Relaxed structures: In2PAs

In In2PAs, every In atom was replaced by Al or Ga. Each began in the structure of In2PAs, and the atoms and the lattice relaxed within its symmetry.

Ga2PAs (R3m), held on the lattice of In2PAs, relaxed in PBEsol:
{"group": "R3m", "cell": {"a": 4.23, "c": 41.455}, "sites": [["As", "3a", 0, 0, 0.186], ["As", "3a", 0, 0, 0.9384], ["Ga", "3a", 0, 0, 0.0025], ["Ga", "3a", 0, 0, 0.25], ["Ga", "3a", 0, 0, 0.4975], ["Ga", "3a", 0, 0, 0.75], ["P", "3a", 0, 0, 0.4366], ["P", "3a", 0, 0, 0.689]]}
